Relaxed structures: BaRu2As2

Biaxial strain was applied to BaRu2As2 in the (001) plane. Positive strain is tensile. Indices refer to the conventional cell of the ordered crystal (I4/mmm). The atoms and the rest of the lattice relaxed, so that the only stress is the imposed one.

BaRu2As2 (I4/mmm), relaxed in SCAN (GPAW):
{"group": "I4/mmm", "cell": {"a": 4.154, "c": 12.375}, "sites": [["As", "4e", 0, 0, 0.3477], ["Ba", "2a", 0, 0, 0], ["Ru", "4d", 0, 0.5, 0.25]]}

BaRu2As2 (I4/mmm), -0.75% biaxial strain in the (001) plane, relaxed in PBE (VASP):
{"group": "I4/mmm", "cell": {"a": 4.163, "c": 12.451}, "sites": [["As", "4e", 0, 0, 0.3511], ["Ba", "2a", 0, 0, 0], ["Ru", "4d", 0, 0.5, 0.25]]}

BaRu2As2 (I4/mmm), -1.5% biaxial strain in the (001) plane, relaxed in PBE (VASP):
{"group": "I4/mmm", "cell": {"a": 4.132, "c": 12.578}, "sites": [["As", "4e", 0, 0, 0.3516], ["Ba", "2a", 0, 0, 0], ["Ru", "4d", 0, 0.5, 0.25]]}

BaRu2As2 (I4/mmm), -2.25% biaxial strain in the (001) plane, relaxed in PBE (VASP):
{"group": "I4/mmm", "cell": {"a": 4.101, "c": 12.709}, "sites": [["As", "4e", 0, 0, 0.3521], ["Ba", "2a", 0, 0, 0], ["Ru", "4d", 0, 0.5, 0.25]]}

BaRu2As2 (I4/mmm), -2.25% biaxial strain in the (001) plane, relaxed in SCAN (GPAW):
{"group": "I4/mmm", "cell": {"a": 4.061, "c": 12.742}, "sites": [["As", "4e", 0, 0, 0.3492], ["Ba", "2a", 0, 0, 0], ["Ru", "4d", 0, 0.5, 0.25]]}

BaRu2As2 (I4/mmm), -2.25% biaxial strain in the (001) plane, other dimensions held, relaxed in PBE (VASP):
{"group": "I4/mmm", "cell": {"a": 4.101, "c": 12.331}, "sites": [["As", "4e", 0, 0, 0.354], ["Ba", "2a", 0, 0, 0], ["Ru", "4d", 0, 0.5, 0.25]]}
